Computed properties of Ti2HfNbC4 (P4mm)

This crystal was built from Ti2TaNbC4 (P4mm; itself made from TaC by substitution) by replacing Ta by Hf.

r2SCAN: meta-GGA DFT (our DFT code), gave the structure
PBEsol: plane-wave DFT (our DFT code), relaxed for itself
PET-MAD-S 1.6: machine-learned potential, relaxed for itself

Computing times, on virtual CPUs of a shared AMD EPYC server
Method | k-points | One run
r2SCAN (our DFT code) | 13×13×5 | 72 s on 1 CPU
PBEsol (our DFT code) | 13×13×5 | 37 s on 1 CPU
r2SCAN+SOC (our DFT code) | 13×13×5 | 2.1 min on 1 CPU
OFR2 (VASP) | 13×13×5 | not given
HSE06 (our DFT code) | 11×11×4 | 56 s on 6 CPUs
HISS (our DFT code) | 11×11×4 | 54 s on 6 CPUs
PET-MAD-S 1.6 | n/a | under 1 s on 1 CPU
PBEsol+DMFT (w2dynamics) | 16×16×6 | not given
One run is the wall time to compute the 8-atom cell from scratch, at fixed geometry with those k-points, plus any analysis of its bands, orbitals and charges, which differs between methods. DMFT's k-points and times are for primitive cells, which can have fewer atoms, and one run covers its bands and all the iterations of its loop.

The formation energy's elemental references include diamond-cubic C. The resistivity is only the part that phonons cause in a perfect, ordered crystal, by the Boltzmann equation with harmonic phonons and no thermal expansion. In tests, half of 74 compounds measured 1.1 to 2 times r2SCAN's value, or 1.2 to 2.1 times PBEsol's, in part from their defects. A quarter measured more, carbides often several times as much, and a few about a third less than was computed. Spin-orbit coupling is left out, and can matter with Hf: in tests with Ta, W, Re, Ir and Pt, leaving it out put the resistivity 4 to 36% low. The mean over directions is the inverse of the mean conductivity, and is near a polycrystal's value.

The crystal is tetragonal (P4mm). Its primitive cell in POSCAR format:
Ti2HfNbC4
1.0
3.1594 0 0
0 3.1594 0
0 0 8.8602
C Ti Nb Hf
4 2 1 1
Direct
0 0 0.2472
0.5 0.5 0.4922
0 0 0.752
0.5 0.5 0.0086
0 0 0.0077
0.5 0.5 0.2453
0 0 0.4923
0.5 0.5 0.7549

Method | Formation energy (eV/atom) | Volume per atom (Å³) | Resistivity from phonons at 300 K (mean over directions), in μΩ cm | Bulk modulus (GPa)
r2SCAN | −0.971 | 11.06 | 20.7 | n/a
PBEsol | −0.860 | 10.81 | 19.6 | 273
PET-MAD-S 1.6 | −0.977 | 11.06 | n/a | 243

It has no band gap in r2SCAN, and the states at the Fermi level are mainly C p, Ti d and Nb d. It has none in HSE06 or HISS either. Dynamical mean-field theory (PBEsol+DMFT in w2dynamics; U = 3 eV and J = 0.48 eV on Nb d; U = 3.7 eV and J = 0.57 eV on Ti d) describes the paramagnet at 600 K. Such results depend on U and J. The paramagnet is a Fermi liquid. It has a mass enhancement of 1.0 and no large unscreened d moment.

At 0 K, r2SCAN finds no imaginary vibration in a supercell of 256 atoms.